Relaxed structures: AlGaP2

The Ga and Al atoms of AlGaP2 were arranged in different patterns on the sites that they share. All patterns used one cell of 12 atoms with 6 of these sites, and the atoms and the lattice relaxed.

AlGaP2 (P-4m2), P-4m2 order with 22% unlike pairs, relaxed in PBEsol (ABINIT):
{"group": "P-4m2", "cell": {"a": 3.863, "c": 16.357}, "sites": [["Al", "1d", 0, 0, 0.5], ["Al", "2f", 0.5, 0.5, 0.3324], ["Ga", "1b", 0.5, 0.5, 0], ["Ga", "2e", 0, 0, 0.1657], ["P", "2g", 0, 0.5, 0.0828], ["P", "2g", 0, 0.5, 0.4162], ["P", "2g", 0, 0.5, 0.7512]]}

AlGaP2 (P-4m2), P-4m2 order with 67% unlike pairs, relaxed in PBEsol (ABINIT):
{"group": "P-4m2", "cell": {"a": 3.865, "c": 5.451}, "sites": [["Al", "1c", 0.5, 0.5, 0.5], ["Ga", "1a", 0, 0, 0], ["P", "2g", 0, 0.5, 0.2496]]}

AlGaP2 (Pmm2), relaxed in PBEsol (ABINIT):
{"group": "Pmm2", "cell": {"a": 3.864, "b": 3.864, "c": 16.355}, "sites": [["Al", "1a", 0, 0, 0.667], ["Al", "1d", 0.5, 0.5, 0.168], ["Al", "1d", 0.5, 0.5, 0.8346], ["Ga", "1a", 0, 0, 0.0013], ["Ga", "1a", 0, 0, 0.3346], ["Ga", "1d", 0.5, 0.5, 0.5003], ["P", "1b", 0, 0.5, 0.2515], ["P", "1b", 0, 0.5, 0.5835], ["P", "1b", 0, 0.5, 0.9181], ["P", "1c", 0.5, 0, 0.0845], ["P", "1c", 0.5, 0, 0.4175], ["P", "1c", 0.5, 0, 0.7508]]}
